Relaxed structures: Ba2Ga3Sn5

One point defect at a time was put into Ba2Ga3Sn5: Sn vacancy (site 3 of 4); Ba vacancy. The perfect cell has 30 atoms. Its lattice was held, and the atoms relaxed.

Ba2Ga3Sn5 (P-4m2), relaxed in r2SCAN:
{"group": "P-4m2", "cell": {"a": 5.244, "c": 10.515}, "sites": [["Ba", "2g", 0, 0.5, 0.7628], ["Ga", "1a", 0, 0, 0], ["Ga", "2g", 0, 0.5, 0.1026], ["Sn", "1b", 0.5, 0.5, 0], ["Sn", "1c", 0.5, 0.5, 0.5], ["Sn", "1d", 0, 0, 0.5], ["Sn", "2g", 0, 0.5, 0.3634]]}

Ba2Ga3Sn5 (P-4m2), relaxed in PBEsol:
{"group": "P-4m2", "cell": {"a": 5.18, "c": 10.426}, "sites": [["Ba", "2g", 0, 0.5, 0.7617], ["Ga", "1a", 0, 0, 0], ["Ga", "2g", 0, 0.5, 0.0999], ["Sn", "1b", 0.5, 0.5, 0], ["Sn", "1c", 0.5, 0.5, 0.5], ["Sn", "1d", 0, 0, 0.5], ["Sn", "2g", 0, 0.5, 0.3603]]}

A neutral Sn vacancy (site 3 of 4) in Ba2Ga3Sn5 (P-4m2), 30-atom cell, relaxed in r2SCAN:
{"group": "C222", "cell": {"a": 7.416, "b": 22.247, "c": 10.515}, "sites": [["Ba", "4k", 0.25, 0.25, 0.7606], ["Ba", "8l", 0.2416, 0.0799, 0.2402], ["Ga", "2a", 0, 0, 0], ["Ga", "4g", 0, 0.3313, 0], ["Ga", "4k", 0.25, 0.25, 0.1061], ["Ga", "8l", 0.2359, 0.4125, 0.8928], ["Sn", "2b", 0, 0.5, 0], ["Sn", "2c", 0, 0.5, 0.5], ["Sn", "4g", 0, 0.1649, 0], ["Sn", "4h", 0, 0.1632, 0.5], ["Sn", "4h", 0, 0.3378, 0.5], ["Sn", "4k", 0.25, 0.25, 0.3687], ["Sn", "8l", 0.2421, 0.0796, 0.6337]]}

A neutral Sn vacancy (site 3 of 4) in Ba2Ga3Sn5 (P-4m2), 30-atom cell, relaxed in PBEsol:
{"group": "C222", "cell": {"a": 7.326, "b": 21.979, "c": 10.426}, "sites": [["Ba", "4k", 0.25, 0.25, 0.7579], ["Ba", "8l", 0.2497, 0.0817, 0.2389], ["Ga", "2a", 0, 0, 0], ["Ga", "4g", 0, 0.3295, 0], ["Ga", "4k", 0.25, 0.25, 0.1045], ["Ga", "8l", 0.2319, 0.4116, 0.8915], ["Sn", "2b", 0, 0.5, 0], ["Sn", "2c", 0, 0.5, 0.5], ["Sn", "4g", 0, 0.1639, 0], ["Sn", "4h", 0, 0.1647, 0.5], ["Sn", "4h", 0, 0.3419, 0.5], ["Sn", "4k", 0.25, 0.25, 0.3678], ["Sn", "8l", 0.2257, 0.0748, 0.6338]]}

A neutral Ba vacancy in Ba2Ga3Sn5 (P-4m2), 30-atom cell, relaxed in r2SCAN:
29
Lattice="-5.2436 -5.2436 0 0 0 -10.5149 10.4873 -5.2436 0" pbc="T T T"
Ga 5.234 -10.446 -10.463
Ga 5.253 -5.285 -10.463
Sn 7.747 -7.883 -10.393
Sn 2.74 -7.848 -10.393
Ga -2.582 -5.292 -9.418
Ga 2.582 -5.195 -9.418
Ga 7.865 -5.244 -9.42
Ba 0 -7.862 -8.048
Ba 0 -2.625 -8.048
Sn -2.672 -5.279 -6.696
Sn 2.672 -5.208 -6.696
Sn 7.865 -5.244 -6.743
Sn 2.683 -7.857 -5.344
Sn 7.804 -7.874 -5.344
Sn 0 -5.244 -5.288
Sn 5.288 -5.239 -5.286
Sn 10.443 -5.248 -5.286
Sn 2.622 -2.622 -5.188
Sn 0.086 -7.853 -3.828
Sn 5.244 -7.865 -3.829
Sn -0.086 -2.635 -3.828
Ba 2.677 -5.273 -2.498
Ba -2.677 -5.214 -2.498
Ba 7.865 -5.244 -2.452
Ga 5.244 -7.865 -1.1
Ga 0.101 -7.792 -1.091
Ga -0.101 -2.696 -1.091
Sn 2.622 -2.622 -0.078
Ga 0 -5.244 -0.009

A neutral Ba vacancy in Ba2Ga3Sn5 (P-4m2), 30-atom cell, relaxed in PBEsol:
29
Lattice="-5.1804 -5.1804 0 0 0 -10.4263 10.3608 -5.1804 0" pbc="T T T"
Ga 5.183 -10.339 -10.384
Ga 5.178 -5.202 -10.384
Sn 7.665 -7.793 -10.299
Sn 2.696 -7.748 -10.299
Ga -2.54 -5.237 -9.365
Ga 7.771 -5.18 -9.382
Ga 2.54 -5.124 -9.365
Ba -0.02 -7.753 -7.963
Ba 0.02 -2.608 -7.963
Sn -2.63 -5.207 -6.663
Sn 2.63 -5.154 -6.663
Sn 7.771 -5.18 -6.722
Sn 2.634 -7.773 -5.29
Sn 7.727 -7.768 -5.29
Sn 0 -5.18 -5.227
Sn 5.222 -5.181 -5.244
Sn 10.319 -5.18 -5.244
Sn 2.59 -2.59 -5.146
Sn 0.071 -7.774 -3.761
Sn 5.18 -7.771 -3.769
Sn -0.071 -2.587 -3.761
Ba 2.639 -5.226 -2.493
Ba -2.639 -5.135 -2.493
Ba 7.771 -5.18 -2.444
Ga 5.18 -7.771 -1.068
Ga 0.103 -7.725 -1.049
Ga -0.103 -2.636 -1.049
Sn 2.59 -2.59 -0.095
Ga 0 -5.18 -0.014
